Relaxed structures: CaCl2

The amount of Sb in CaCl2 was varied, by putting it in place of one Ca atom in cells of 24 and 12 atoms. In each cell the atoms and the lattice relaxed.

Sb substituting for Ca in CaCl2 (Pnnm), 12.5% Sb, spin-polarized, relaxed in r2SCAN (VASP):
{"group": "P-1", "cell": {"a": 8.953, "b": 9.077, "c": 10.529, "alpha": 113.8, "beta": 114.96, "gamma": 90.13}, "sites": [["Ca", "1f", 0.5, 0, 0.5], ["Ca", "2i", 0.1252, 0.136, 0.7507], ["Ca", "2i", 0.2578, 0.7597, 0.0127], ["Ca", "2i", 0.3719, 0.3739, 0.2432], ["Cl", "2i", 0.0527, 0.2707, 0.9996], ["Cl", "2i", 0.1213, 0.4467, 0.7545], ["Cl", "2i", 0.1635, 0.8708, 0.7993], ["Cl", "2i", 0.1939, 0.0082, 0.4991], ["Cl", "2i", 0.3034, 0.4964, 0.5009], ["Cl", "2i", 0.3747, 0.6851, 0.2628], ["Cl", "2i", 0.3803, 0.0764, 0.2524], ["Cl", "2i", 0.4451, 0.2842, 0.9983], ["Sb", "1g", 0, 0.5, 0.5]]}

Sb substituting for Ca in CaCl2 (Pnnm), 12.5% Sb, spin-polarized, relaxed in PBEsol (VASP):
{"group": "P-1", "cell": {"a": 8.871, "b": 8.991, "c": 10.442, "alpha": 113.79, "beta": 114.97, "gamma": 90.12}, "sites": [["Ca", "1f", 0.5, 0, 0.5], ["Ca", "2i", 0.1251, 0.1351, 0.7503], ["Ca", "2i", 0.2575, 0.7599, 0.0125], ["Ca", "2i", 0.3715, 0.3738, 0.2429], ["Cl", "2i", 0.0531, 0.2716, 0.9991], ["Cl", "2i", 0.1223, 0.4471, 0.7553], ["Cl", "2i", 0.1592, 0.8676, 0.7964], ["Cl", "2i", 0.1937, 0.0068, 0.4993], ["Cl", "2i", 0.3042, 0.4965, 0.5008], ["Cl", "2i", 0.3758, 0.6855, 0.2626], ["Cl", "2i", 0.3795, 0.0759, 0.2521], ["Cl", "2i", 0.4445, 0.2829, 0.9982], ["Sb", "1g", 0, 0.5, 0.5]]}

Sb substituting for Ca in CaCl2 (Pnnm), 25% Sb, spin-polarized, relaxed in r2SCAN (VASP):
{"group": "C2/m", "cell": {"a": 12.378, "b": 8.16, "c": 9.137, "beta": 130.89}, "sites": [["Ca", "2c", 0, 0, 0.5], ["Ca", "4g", 0, 0.25, 0], ["Cl", "4i", 0.1738, 0, 0.0902], ["Cl", "4i", 0.2013, 0.5, 0.1821], ["Cl", "8j", 0.043, 0.2546, 0.3456], ["Sb", "2d", 0, 0.5, 0.5]]}

Sb substituting for Ca in CaCl2 (Pnnm), 25% Sb, spin-polarized, relaxed in PBEsol (VASP):
{"group": "C2/m", "cell": {"a": 12.275, "b": 8.104, "c": 9.057, "beta": 131.24}, "sites": [["Ca", "2c", 0, 0, 0.5], ["Ca", "4g", 0, 0.2493, 0], ["Cl", "4i", 0.1744, 0, 0.0894], ["Cl", "4i", 0.2006, 0.5, 0.1828], ["Cl", "8j", 0.0431, 0.2541, 0.3459], ["Sb", "2d", 0, 0.5, 0.5]]}
